Relaxed structures: Ga3AlNP3

In Ga3AlNP3, one Al atom in 4 was replaced by Ge or In. All runs used one cell of 32 atoms, in which the atoms and the lattice relaxed.

Ga3AlNP3 (Pmm2), relaxed in r2SCAN:
{"group": "Pmm2", "cell": {"a": 3.703, "b": 3.708, "c": 10.366}, "sites": [["Al", "1b", 0, 0.5, 0.989], ["Ga", "1b", 0, 0.5, 0.5316], ["Ga", "1c", 0.5, 0, 0.2623], ["Ga", "1c", 0.5, 0, 0.7174], ["N", "1a", 0, 0, 0.6243], ["P", "1a", 0, 0, 0.126], ["P", "1d", 0.5, 0.5, 0.3967], ["P", "1d", 0.5, 0.5, 0.8527]]}

Ga3AlNP3 (Pmm2), relaxed in PBEsol:
{"group": "Pmm2", "cell": {"a": 3.696, "b": 3.702, "c": 10.35}, "sites": [["Al", "1a", 0, 0, 0.9889], ["Ga", "1a", 0, 0, 0.532], ["Ga", "1d", 0.5, 0.5, 0.2626], ["Ga", "1d", 0.5, 0.5, 0.7168], ["N", "1b", 0, 0.5, 0.6241], ["P", "1b", 0, 0.5, 0.1264], ["P", "1c", 0.5, 0, 0.3969], ["P", "1c", 0.5, 0, 0.8522]]}

Ga3AlNP3 (Pmm2), relaxed in r2SCAN+rVV10:
{"group": "Pmm2", "cell": {"a": 3.695, "b": 3.7, "c": 10.336}, "sites": [["Al", "1b", 0, 0.5, 0.9889], ["Ga", "1b", 0, 0.5, 0.5319], ["Ga", "1c", 0.5, 0, 0.2625], ["Ga", "1c", 0.5, 0, 0.717], ["N", "1a", 0, 0, 0.6242], ["P", "1a", 0, 0, 0.1262], ["P", "1d", 0.5, 0.5, 0.397], ["P", "1d", 0.5, 0.5, 0.8524]]}

Ga3AlNP3 (Pmm2), relaxed in HSE06:
{"group": "Pmm2", "cell": {"a": 3.705, "b": 3.708, "c": 10.386}, "sites": [["Al", "1a", 0, 0, 0.9888], ["Ga", "1a", 0, 0, 0.5323], ["Ga", "1d", 0.5, 0.5, 0.2621], ["Ga", "1d", 0.5, 0.5, 0.7171], ["N", "1b", 0, 0.5, 0.6245], ["P", "1b", 0, 0.5, 0.1255], ["P", "1c", 0.5, 0, 0.3969], ["P", "1c", 0.5, 0, 0.8528]]}

Ge substituting for Al in Ga3AlNP3 (Pmm2), 1 in 4, relaxed in r2SCAN:
{"group": "Fmm2", "cell": {"a": 7.429, "b": 14.798, "c": 20.79}, "sites": [["Al", "4a", 0, 0, 0.5077], ["Al", "8c", 0, 0.2496, 0.5049], ["Ga", "4a", 0, 0, 0.2348], ["Ga", "4a", 0, 0, 0.7346], ["Ga", "8c", 0, 0.2488, 0.2323], ["Ga", "16e", 0.2487, 0.1259, 0.8684], ["Ga", "16e", 0.2496, 0.1242, 0.6424], ["Ge", "4a", 0, 0, 0.0048], ["N", "8b", 0.25, 0.25, 0.1869], ["N", "8d", 0.2493, 0, 0.1882], ["P", "8b", 0.25, 0.25, 0.4372], ["P", "8c", 0, 0.1242, 0.073], ["P", "8c", 0, 0.1251, 0.3024], ["P", "8c", 0, 0.1258, 0.5741], ["P", "8c", 0, 0.126, 0.8013], ["P", "8d", 0.2478, 0, 0.4373]]}

Ge substituting for Al in Ga3AlNP3 (Pmm2), 1 in 4, relaxed in PBEsol:
{"group": "Fmm2", "cell": {"a": 7.409, "b": 14.784, "c": 20.752}, "sites": [["Al", "4a", 0, 0, 0.508], ["Al", "8c", 0, 0.2495, 0.5048], ["Ga", "4a", 0, 0, 0.2343], ["Ga", "4a", 0, 0, 0.7341], ["Ga", "8c", 0, 0.249, 0.2324], ["Ga", "16e", 0.2485, 0.1258, 0.8682], ["Ga", "16e", 0.2494, 0.1242, 0.6429], ["Ge", "4a", 0, 0, 0.0052], ["N", "8b", 0.25, 0.25, 0.1871], ["N", "8d", 0.2492, 0, 0.1882], ["P", "8b", 0.25, 0.25, 0.4368], ["P", "8c", 0, 0.1246, 0.0732], ["P", "8c", 0, 0.1249, 0.3021], ["P", "8c", 0, 0.1257, 0.801], ["P", "8c", 0, 0.126, 0.5744], ["P", "8d", 0.2482, 0, 0.4372]]}

Ge substituting for Al in Ga3AlNP3 (Pmm2), 1 in 4, relaxed in r2SCAN+rVV10:
{"group": "Fmm2", "cell": {"a": 7.411, "b": 14.763, "c": 20.726}, "sites": [["Al", "4a", 0, 0, 0.4923], ["Al", "8c", 0, 0.2496, 0.4951], ["Ga", "4a", 0, 0, 0.2656], ["Ga", "4a", 0, 0, 0.7653], ["Ga", "8c", 0, 0.2488, 0.7679], ["Ga", "16e", 0.2486, 0.1259, 0.1317], ["Ga", "16e", 0.2497, 0.1241, 0.3574], ["Ge", "4a", 0, 0, 0.9952], ["N", "8b", 0.25, 0.25, 0.3131], ["N", "8d", 0.2493, 0, 0.8117], ["P", "8b", 0.25, 0.25, 0.0629], ["P", "8c", 0, 0.1242, 0.9269], ["P", "8c", 0, 0.1251, 0.6977], ["P", "8c", 0, 0.1258, 0.4257], ["P", "8c", 0, 0.126, 0.1989], ["P", "8d", 0.2478, 0, 0.5628]]}

Ge substituting for Al in Ga3AlNP3 (Pmm2), 1 in 4, relaxed in HSE06:
{"group": "Fmm2", "cell": {"a": 7.423, "b": 14.805, "c": 20.839}, "sites": [["Al", "4a", 0, 0, 0.5079], ["Al", "8c", 0, 0.2495, 0.5048], ["Ga", "4a", 0, 0, 0.2341], ["Ga", "4a", 0, 0, 0.7339], ["Ga", "8c", 0, 0.2486, 0.2323], ["Ga", "16e", 0.2485, 0.126, 0.8685], ["Ga", "16e", 0.2497, 0.1242, 0.6427], ["Ge", "4a", 0, 0, 0.005], ["N", "8b", 0.25, 0.25, 0.1869], ["N", "8d", 0.2493, 0, 0.188], ["P", "8b", 0.25, 0.25, 0.4373], ["P", "8c", 0, 0.1242, 0.0727], ["P", "8c", 0, 0.1246, 0.3024], ["P", "8c", 0, 0.1258, 0.8011], ["P", "8c", 0, 0.1259, 0.574], ["P", "8d", 0.2486, 0, 0.4377]]}

In substituting for Al in Ga3AlNP3 (Pmm2), 1 in 4, relaxed in r2SCAN:
{"group": "Fmm2", "cell": {"a": 7.45, "b": 14.88, "c": 20.848}, "sites": [["Al", "4a", 0, 0, 0.505], ["Al", "8c", 0, 0.248, 0.5057], ["Ga", "4a", 0, 0, 0.2342], ["Ga", "4a", 0, 0, 0.7348], ["Ga", "8c", 0, 0.2498, 0.2341], ["Ga", "16e", 0.2483, 0.1256, 0.6424], ["Ga", "16e", 0.2485, 0.1263, 0.3677], ["In", "4a", 0, 0, 0.0057], ["N", "8b", 0.25, 0.25, 0.1887], ["N", "8d", 0.2496, 0, 0.6882], ["P", "8b", 0.25, 0.25, 0.4372], ["P", "8c", 0, 0.1235, 0.5737], ["P", "8c", 0, 0.1254, 0.8015], ["P", "8c", 0, 0.1257, 0.3006], ["P", "8c", 0, 0.1321, 0.0776], ["P", "8d", 0.238, 0, 0.4327]]}

In substituting for Al in Ga3AlNP3 (Pmm2), 1 in 4, relaxed in PBEsol:
{"group": "Fmm2", "cell": {"a": 7.436, "b": 14.846, "c": 20.811}, "sites": [["Al", "4a", 0, 0, 0.5051], ["Al", "8c", 0, 0.248, 0.5057], ["Ga", "4a", 0, 0, 0.234], ["Ga", "4a", 0, 0, 0.7346], ["Ga", "8c", 0, 0.2498, 0.2338], ["Ga", "16e", 0.2483, 0.1255, 0.6427], ["Ga", "16e", 0.2486, 0.1264, 0.3676], ["In", "4a", 0, 0, 0.0057], ["N", "8b", 0.25, 0.25, 0.1887], ["N", "8d", 0.2496, 0, 0.6883], ["P", "8b", 0.25, 0.25, 0.4371], ["P", "8c", 0, 0.1236, 0.5739], ["P", "8c", 0, 0.1255, 0.8014], ["P", "8c", 0, 0.1257, 0.3005], ["P", "8c", 0, 0.132, 0.0777], ["P", "8d", 0.2382, 0, 0.4327]]}

In substituting for Al in Ga3AlNP3 (Pmm2), 1 in 4, relaxed in r2SCAN+rVV10:
{"group": "Fmm2", "cell": {"a": 7.433, "b": 14.844, "c": 20.786}, "sites": [["Al", "4a", 0, 0, 0.495], ["Al", "8c", 0, 0.248, 0.4942], ["Ga", "4a", 0, 0, 0.2654], ["Ga", "4a", 0, 0, 0.766], ["Ga", "8c", 0, 0.2498, 0.7661], ["Ga", "16e", 0.2482, 0.1256, 0.3574], ["Ga", "16e", 0.2486, 0.1264, 0.6324], ["In", "4a", 0, 0, 0.9942], ["N", "8b", 0.25, 0.25, 0.3112], ["N", "8d", 0.2496, 0, 0.3118], ["P", "8b", 0.25, 0.25, 0.0628], ["P", "8c", 0, 0.1235, 0.4262], ["P", "8c", 0, 0.1255, 0.1986], ["P", "8c", 0, 0.1257, 0.6996], ["P", "8c", 0, 0.1321, 0.9222], ["P", "8d", 0.2381, 0, 0.5674]]}

In substituting for Al in Ga3AlNP3 (Pmm2), 1 in 4, relaxed in HSE06:
{"group": "Fmm2", "cell": {"a": 7.45, "b": 14.887, "c": 20.883}, "sites": [["Al", "4a", 0, 0, 0.5051], ["Al", "8c", 0, 0.248, 0.5059], ["Ga", "4a", 0, 0, 0.2338], ["Ga", "4a", 0, 0, 0.7344], ["Ga", "8c", 0, 0.2499, 0.2337], ["Ga", "16e", 0.2484, 0.1256, 0.6426], ["Ga", "16e", 0.2485, 0.1264, 0.3678], ["In", "4a", 0, 0, 0.0057], ["N", "8b", 0.25, 0.25, 0.1886], ["N", "8d", 0.2496, 0, 0.6881], ["P", "8b", 0.25, 0.25, 0.4375], ["P", "8c", 0, 0.1236, 0.5737], ["P", "8c", 0, 0.1254, 0.8014], ["P", "8c", 0, 0.1257, 0.3005], ["P", "8c", 0, 0.132, 0.0774], ["P", "8d", 0.238, 0, 0.433]]}
